Relaxed structures: TiCo

A uniaxial stress strained TiCo along [111]. Positive strain is tensile. The atoms and the rest of the lattice relaxed, so that the only stress is the imposed one.

TiCo (Pm-3m), -0.75% uniaxial strain along [111], relaxed in PBE (Quantum ESPRESSO) (doubtful):
{"group": "R-3m", "cell": {"a": 4.212, "c": 5.107}, "sites": [["Co", "3b", 0, 0, 0.5], ["Ti", "3a", 0, 0, 0]]}

TiCo (Pm-3m), -1.5% uniaxial strain along [111], relaxed in PBE (Quantum ESPRESSO) (doubtful):
{"group": "R-3m", "cell": {"a": 4.223, "c": 5.068}, "sites": [["Co", "3b", 0, 0, 0.5], ["Ti", "3a", 0, 0, 0]]}

TiCo (Pm-3m), -2.25% uniaxial strain along [111], relaxed in PBE (Quantum ESPRESSO) (doubtful):
{"group": "R-3m", "cell": {"a": 4.235, "c": 5.03}, "sites": [["Co", "3b", 0, 0, 0.5], ["Ti", "3a", 0, 0, 0]]}

TiCo (Pm-3m), -2.25% uniaxial strain along [111], other dimensions held, spin-polarized, relaxed in PBE (Quantum ESPRESSO) (doubtful):
{"group": "R-3m", "cell": {"a": 4.201, "c": 5.03}, "sites": [["Co", "3b", 0, 0, 0.5], ["Ti", "3a", 0, 0, 0]]}
